Relaxed structures: CrCo4

One point defect at a time was put into CrCo4: Co vacancy; Cr-on-Co antisite; H interstitial. The perfect cell has 30 atoms. Its lattice was held, and the atoms relaxed.

CrCo4 (C2/m), spin-polarized, relaxed in r2SCAN (doubtful):
{"group": "C2/m", "cell": {"a": 7.965, "b": 3.521, "c": 5.632, "beta": 135.0}, "sites": [["Co", "4i", 0.0988, 0.5, 0.7954], ["Co", "4i", 0.1968, 0, 0.5981], ["Cr", "2a", 0, 0, 0]]}

CrCo4 (started in C2/m), spin-polarized, relaxed in PBEsol (doubtful):
{"group": "I4/m", "cell": {"a": 5.475, "c": 3.438}, "sites": [["Co", "8h", 0.0997, 0.3005, 0.5], ["Cr", "2a", 0, 0, 0]]}

A neutral Co vacancy in CrCo4 (C2/m), 30-atom cell, spin-polarized, relaxed in r2SCAN (doubtful):
29
Lattice="2.816 -2.816 5.2815 2.816 -2.816 -5.2815 5.632 5.632 0" pbc="T T T"
Cr 5.604 -0.088 -3.63
Co 3.353 -1.096 -3.498
Co 7.898 1.113 -3.514
Co 5.07 -1.704 -1.782
Co 7.331 -0.555 -1.762
Co 1.726 -0.547 -1.761
Co 3.953 0.538 -1.759
Co 9.552 0.557 -1.752
Co 6.183 1.685 -1.791
Cr 8.446 2.814 -1.79
Co 4.513 -3.328 0
Co 6.693 -2.218 0
Co 3.359 -1.093 0
Co 8.994 -1.106 0
Cr 5.615 0.009 0
Cr 0.077 0.056 0
Co 7.882 1.114 0
Co 4.572 2.268 0
Co 6.769 3.371 0
Co 5.07 -1.704 1.782
Co 7.331 -0.555 1.762
Co 1.726 -0.547 1.761
Co 3.953 0.538 1.759
Co 9.552 0.557 1.752
Co 6.183 1.685 1.791
Cr 8.446 2.814 1.79
Co 3.353 -1.096 3.498
Co 7.898 1.113 3.514
Cr 5.604 -0.088 3.63

A neutral Co vacancy in CrCo4 (C2/m), 30-atom cell, spin-polarized, relaxed in PBEsol (doubtful):
29
Lattice="2.7374 -2.7374 5.1574 2.7374 -2.7374 -5.1574 5.4748 5.4748 0" pbc="T T T"
Co 3.29 -1.084 -3.445
Cr 5.456 -0.013 -3.447
Co 7.672 1.089 -3.435
Co 4.923 -1.648 -1.737
Co 1.656 -0.525 -1.697
Co 7.126 -0.549 -1.714
Co 3.814 0.554 -1.695
Co 9.309 0.561 -1.724
Co 6.012 1.619 -1.735
Cr 8.202 2.735 -1.722
Co 4.391 -3.268 0
Co 6.578 -2.219 0
Co 3.278 -1.079 0
Co 8.784 -1.086 0
Cr 0.037 0.024 0
Cr 5.47 -0.023 0
Co 7.666 1.097 0
Co 4.371 2.179 0
Co 6.56 3.283 0
Co 4.923 -1.648 1.737
Co 1.656 -0.525 1.697
Co 7.126 -0.549 1.714
Co 3.814 0.554 1.695
Co 9.309 0.561 1.724
Co 6.012 1.619 1.735
Cr 8.202 2.735 1.722
Co 3.29 -1.084 3.445
Cr 5.456 -0.013 3.447
Co 7.672 1.089 3.435

A neutral Cr-on-Co antisite in CrCo4 (C2/m), 30-atom cell, spin-polarized, relaxed in r2SCAN (doubtful):
30
Lattice="2.816 -2.816 5.2815 2.816 -2.816 -5.2815 5.632 5.632 0" pbc="T T T"
Co 3.359 -1.128 -3.488
Cr 5.632 0.028 -3.53
Co 7.885 1.127 -3.522
Cr 2.823 -2.822 -1.761
Co 5.094 -1.712 -1.77
Co 1.697 -0.6 -1.788
Co 3.95 0.546 -1.766
Co 9.554 0.538 -1.751
Co 7.323 -0.53 -1.747
Co 6.176 1.727 -1.75
Co 4.562 -3.38 0
Co 6.719 -2.231 0
Co 3.38 -1.146 0
Co 9.004 -1.095 0
Cr 5.601 0.009 0
Cr 2.247 1.086 0
Co 7.881 1.108 0
Co 4.563 2.283 0
Co 6.747 3.395 0
Cr 5.638 5.622 0
Co 7.323 -0.53 1.747
Co 6.176 1.727 1.75
Cr 2.823 -2.822 1.761
Co 5.094 -1.712 1.77
Co 1.697 -0.6 1.788
Co 3.95 0.546 1.766
Co 9.554 0.538 1.751
Co 3.359 -1.128 3.488
Cr 5.632 0.028 3.53
Co 7.885 1.127 3.522

A neutral Cr-on-Co antisite in CrCo4 (C2/m), 30-atom cell, spin-polarized, relaxed in PBEsol (doubtful):
30
Lattice="2.7374 -2.7374 5.1574 2.7374 -2.7374 -5.1574 5.4748 5.4748 0" pbc="T T T"
Co 3.297 -1.088 -3.445
Cr 5.491 0.025 -3.409
Co 7.666 1.092 -3.437
Cr 2.744 -2.728 -1.726
Co 4.93 -1.643 -1.716
Co 1.641 -0.537 -1.697
Co 7.121 -0.546 -1.709
Co 3.82 0.549 -1.717
Co 9.304 0.551 -1.727
Co 6.016 1.646 -1.721
Co 4.4 -3.299 0
Co 6.587 -2.206 0
Co 3.295 -1.103 0
Co 8.762 -1.089 0
Cr 5.451 0.01 0
Cr 10.904 -0.021 0
Cr 2.204 1.039 0
Co 7.667 1.098 0
Co 4.342 2.175 0
Co 6.573 3.28 0
Cr 2.744 -2.728 1.726
Co 4.93 -1.643 1.716
Co 1.641 -0.537 1.697
Co 7.121 -0.546 1.709
Co 3.82 0.549 1.717
Co 9.304 0.551 1.727
Co 6.016 1.646 1.721
Co 3.297 -1.088 3.445
Cr 5.491 0.025 3.409
Co 7.666 1.092 3.437

A neutral H interstitial in CrCo4 (C2/m), 30-atom cell, spin-polarized, relaxed in PBEsol (doubtful):
31
Lattice="2.7374 -2.7374 5.1574 2.7374 -2.7374 -5.1574 5.4748 5.4748 0" pbc="T T T"
H 4.896 -1.693 -3.438
Co 3.253 -1.09 -3.438
Cr 5.496 0.065 -3.438
Co 7.665 1.097 -3.438
Co 4.929 -1.641 -1.68
Co 1.646 -0.548 -1.716
Co 7.128 -0.54 -1.719
Co 9.306 0.548 -1.717
Co 3.831 0.553 -1.72
Co 6.021 1.646 -1.717
Cr 8.201 2.731 -1.709
Co 4.383 -3.285 -0.003
Co 6.569 -2.184 0.001
Co 3.285 -1.1 -0.006
Co 8.758 -1.091 -0.002
Cr 5.475 0.004 0
Co 2.192 1.096 -0.039
Co 7.667 1.094 0.001
Co 4.39 2.197 0
Co 6.569 3.285 -0.002
Cr 2.745 -2.739 1.719
Co 4.93 -1.648 1.719
Co 1.629 -0.592 1.719
Co 7.113 -0.538 1.719
Co 3.873 0.54 1.719
Co 9.302 0.542 1.719
Co 6.027 1.66 1.719
Co 3.285 -1.1 3.444
Cr 5.475 0.004 3.438
Co 7.667 1.094 3.437
Cr 8.201 2.731 5.147
